Relaxed structures: Nb2SC

In Nb2SC, one C atom in 8 was replaced by B or O. All runs used one cell of 32 atoms, in which the atoms and the lattice relaxed.

O substituting for C in Nb2SC (P63/mmc), 1 in 8, relaxed in PBEsol (VASP):
{"group": "P-3m1", "cell": {"a": 6.472, "c": 11.726}, "sites": [["C", "1b", 0, 0, 0.5], ["C", "3e", 0, 0.5, 0], ["C", "3f", 0, 0.5, 0.5], ["Nb", "2d", "1/3", "2/3", 0.5958], ["Nb", "2d", "1/3", "2/3", 0.9027], ["Nb", "6i", 0.1659, 0.3319, 0.4032], ["Nb", "6i", 0.1818, 0.3637, 0.1076], ["O", "1a", 0, 0, 0], ["S", "2d", "1/3", "2/3", 0.2538], ["S", "6i", 0.1665, 0.333, 0.7509]]}
